Crystal record: Ca4LaSe5 (I4/mmm)

The starting structure is a calculated one from the Alexandria database (agm006094273).

The geometry is from r2SCAN (our DFT code, 500 eV cutoff) under symmetry constraints. Values from PBEsol (our DFT code) and the machine-learned potential PET-OMat-S follow a separate relaxation.

Computing times, on virtual CPUs of a shared AMD EPYC server
Method | k-points | One run
r2SCAN (our DFT code) | 7×7×7 | 81 s on 1 CPU
r2SCAN (VASP) | 7×7×7 | not given
PBEsol (our DFT code) | 7×7×7 | 56 s on 1 CPU
HSE06 (our DFT code) | 7×7×7 | 58 s on 16 CPUs
HISS (our DFT code) | 7×7×7 | 58 s on 16 CPUs
PET-OMat-S | n/a | under 1 s on 1 CPU
One run is the wall time to compute the 10-atom cell from scratch, at fixed geometry with those k-points, plus any analysis of its bands, orbitals and charges, which differs between methods.

The density of states is a broadened average over interpolated bands, and can be 20% or more from the value at the Fermi level itself.

The crystal is tetragonal (I4/mmm). Its primitive cell in JSON:
{"lattice_angstrom": [[0.0, -4.2246, 0.0], [-4.2246, 0.0, 0.0], [2.1123, 2.1123, -14.9547]], "species": ["Ca", "Ca", "Ca", "Ca", "Se", "Se", "Se", "Se", "Se", "La"], "fractional": [[0.7991, 0.7991, 0.5981], [0.2009, 0.2009, 0.4019], [0.6016, 0.6016, 0.2033], [0.3984, 0.3984, 0.7967], [0.5, 0.5, 0.0], [0.898, 0.898, 0.796], [0.102, 0.102, 0.204], [0.7003, 0.7003, 0.4006], [0.2997, 0.2997, 0.5994], [0.0, 0.0, 0.0]]}

At 0 K, PBEsol finds no imaginary vibration at the zone centre.

Property | r2SCAN | PBEsol | PET-OMat-S
Formation energy (eV/atom) | −2.287 | −2.026 | −2.000
Volume per atom (Å³) | 26.69 | 25.74 | 27.01
Bulk modulus (GPa) | n/a | 57 | 52
Density of states at E_F (states/eV per atom) | 0.17 | 0.17 | n/a
Shear modulus (GPa) | n/a | 35 | 32
Debye temperature from elasticity (K) | n/a | 314 | 303

It has no band gap in r2SCAN, and the states at the Fermi level are mainly La d and Ca d. It has none in HSE06 or HISS either.